Relaxed structures: RuRhCo

In RuRhCo, one Rh atom in 9 was replaced by Mn, Zn or Pd. All runs used one cell of 27 atoms, in which the atoms and the lattice relaxed.

Mn substituting for Rh in RuRhCo (P3m1), 1 in 9, spin-polarized, relaxed in PBEsol:
{"group": "R3m", "cell": {"a": 7.854, "c": 18.905}, "sites": [["Co", "9b", 0.2194, 0.1097, 0.7788], ["Co", "9b", 0.2212, 0.1106, 0.4456], ["Co", "9b", 0.2216, 0.4431, 0.7789], ["Mn", "3a", 0, 0, 0.6678], ["Rh", "3a", 0, 0, 0.0023], ["Rh", "3a", 0, 0, 0.3352], ["Rh", "18c", 0.0034, 0.3367, 0.3353], ["Ru", "9b", 0.1106, 0.2212, 0.5524], ["Ru", "9b", 0.1107, 0.5554, 0.8859], ["Ru", "9b", 0.1108, 0.2216, 0.886]]}

Mn substituting for Rh in RuRhCo (P3m1), 1 in 9, spin-polarized, relaxed in r2SCAN (doubtful):
{"group": "R3m", "cell": {"a": 7.927, "c": 19.158}, "sites": [["Co", "9b", 0.2202, 0.4403, 0.112], ["Co", "9b", 0.2203, 0.4407, 0.78], ["Co", "9b", 0.2214, 0.4429, 0.445], ["Mn", "3a", 0, 0, 0.0034], ["Rh", "3a", 0, 0, 0.3353], ["Rh", "3a", 0, 0, 0.6682], ["Rh", "18c", 0.0026, 0.3356, 0.6677], ["Ru", "9b", 0.1103, 0.5552, 0.2201], ["Ru", "9b", 0.1104, 0.2209, 0.2204], ["Ru", "9b", 0.1109, 0.2218, 0.8848]]}

Zn substituting for Rh in RuRhCo (P3m1), 1 in 9, spin-polarized, relaxed in PBEsol:
{"group": "R3m", "cell": {"a": 7.864, "c": 18.971}, "sites": [["Co", "9b", 0.2198, 0.4397, 0.7801], ["Co", "9b", 0.2217, 0.4435, 0.4456], ["Co", "9b", 0.2221, 0.4442, 0.1123], ["Rh", "3a", 0, 0, 0.335], ["Rh", "3a", 0, 0, 0.6687], ["Rh", "18c", 0, 0.3337, 0.0018], ["Ru", "9b", 0.1102, 0.5551, 0.2194], ["Ru", "9b", 0.1106, 0.5553, 0.5507], ["Ru", "9b", 0.111, 0.222, 0.2191], ["Zn", "3a", 0, 0, 0.0043]]}

Zn substituting for Rh in RuRhCo (P3m1), 1 in 9, spin-polarized, relaxed in r2SCAN (doubtful):
{"group": "R3m", "cell": {"a": 7.926, "c": 19.175}, "sites": [["Co", "9b", 0.2205, 0.441, 0.445], ["Co", "9b", 0.2206, 0.4411, 0.7796], ["Co", "9b", 0.2218, 0.4436, 0.1125], ["Rh", "3a", 0, 0, 0.3346], ["Rh", "3a", 0, 0, 0.6691], ["Rh", "18c", 0, 0.3332, 0.0014], ["Ru", "9b", 0.11, 0.555, 0.2203], ["Ru", "9b", 0.1109, 0.2218, 0.884], ["Ru", "9b", 0.111, 0.222, 0.2202], ["Zn", "3a", 0, 0, 0.0028]]}

Pd substituting for Rh in RuRhCo (P3m1), 1 in 9, spin-polarized, relaxed in PBEsol:
{"group": "R3m", "cell": {"a": 7.88, "c": 18.964}, "sites": [["Co", "9b", 0.2197, 0.4393, 0.7799], ["Co", "9b", 0.2218, 0.4436, 0.4459], ["Co", "9b", 0.2221, 0.4443, 0.1124], ["Pd", "3a", 0, 0, 0.0035], ["Rh", "3a", 0, 0, 0.3349], ["Rh", "3a", 0, 0, 0.6685], ["Rh", "18c", 0, 0.3352, 0.0017], ["Ru", "9b", 0.1103, 0.5552, 0.5513], ["Ru", "9b", 0.1107, 0.5554, 0.2192], ["Ru", "9b", 0.111, 0.5555, 0.8855]]}

Pd substituting for Rh in RuRhCo (P3m1), 1 in 9, spin-polarized, relaxed in r2SCAN (doubtful):
{"group": "R3m", "cell": {"a": 7.94, "c": 19.151}, "sites": [["Co", "9b", 0.2194, 0.4388, 0.7797], ["Co", "9b", 0.2213, 0.4426, 0.4457], ["Co", "9b", 0.2221, 0.4442, 0.1123], ["Pd", "3a", 0, 0, 0.0036], ["Rh", "3a", 0, 0, 0.3345], ["Rh", "3a", 0, 0, 0.6683], ["Rh", "18c", 0, 0.3355, 0.0013], ["Ru", "9b", 0.1107, 0.5554, 0.2198], ["Ru", "9b", 0.1109, 0.5555, 0.5519], ["Ru", "9b", 0.1111, 0.2222, 0.2193]]}
